Relaxed structures: InS

The crystal structure of InS was changed from Pnnm to NiAs type or P21/c. The composition was held, and the atoms and the lattice relaxed within each structure's symmetry.

InS (P63/mmc), unstable to distortion according to a learned potential, relaxed in PBEsol (GPAW):
{"group": "P6_3/mmc", "cell": {"a": 3.794, "c": 6.975}, "sites": [["In", "2a", 0, 0, 0], ["S", "2c", "1/3", "2/3", 0.25]]}
